Computed properties of HfWNb2Si4 (Pm)

This crystal was modelled from HfWTi2Si4 (Pm; itself made from TiSi by substitution) by replacing Ti by Nb.

PBE: plane-wave DFT (VASP), gave the structure
PET-OMat-S: machine-learned potential, relaxed for itself
LAK: meta-GGA DFT (VASP), at the PBE geometry

Computing times, on virtual CPUs of a shared server
Method | k-points | One run
PBE (VASP) | 8×10×6 | 3.7 min on 2 CPUs
LAK (VASP) | 8×10×6 | 7.5 min on 2 CPUs
PET-OMat-S | n/a | under 1 s on 1 CPU
One run is the wall time to compute the 8-atom cell from scratch, at fixed geometry with those k-points, plus any analysis of its bands, orbitals and charges, which differs between methods.

The density of states is a broadened average over interpolated bands, and can be 20% or more from the value at the Fermi level itself.

Method | Formation energy (eV/atom) | Volume per atom (Å³) | Bulk modulus (GPa) | Density of states at E_F (states/eV per atom)
PBE | −0.454 | 15.66 | n/a | 0.56
PET-OMat-S | −0.476 | 15.62 | 183 | n/a
LAK | n/a | n/a | n/a | 0.46

It has no band gap in PBE, and the states at the Fermi level are mainly Nb d and W d.

At 0 K, PET-OMat-S finds no imaginary vibration in a supercell of 64 atoms.

The crystal is monoclinic (Pm). Its primitive cell in extended XYZ format, in Å:
8
Lattice="-0.0139 4.9833 0 0 0 -3.9688 -6.3339 0.007 0" pbc="T T T"
Si -3.389 4.317 -1.984
Si -2.765 0.724 0
Si -6.183 1.757 0
Si -0.341 3.174 -1.984
Nb -4.313 1.832 -1.984
Nb -2.053 3.179 0
Hf -5.229 4.312 0
W -1.119 0.667 -1.984